Relaxed structures: GeO2

In GeO2, every Ge atom was replaced by Si or Hf. Each began in the structure of GeO2, and the atoms and the lattice relaxed within its symmetry.

SiO2 (P3221), relaxed in PBEsol (VASP):
{"group": "P3_221", "cell": {"a": 4.958, "c": 5.453}, "sites": [["O", "6c", 0.1468, 0.7338, 0.047], ["Si", "3b", 0, 0.4707, "5/6"]]}

HfO2 (P3221), relaxed in LDA (Quantum ESPRESSO):
{"group": "P3_221", "cell": {"a": 6.053, "c": 6.648}, "sites": [["Hf", "3b", 0, 0.4942, "5/6"], ["O", "6c", 0.2036, 0.7756, 0.0077]]}
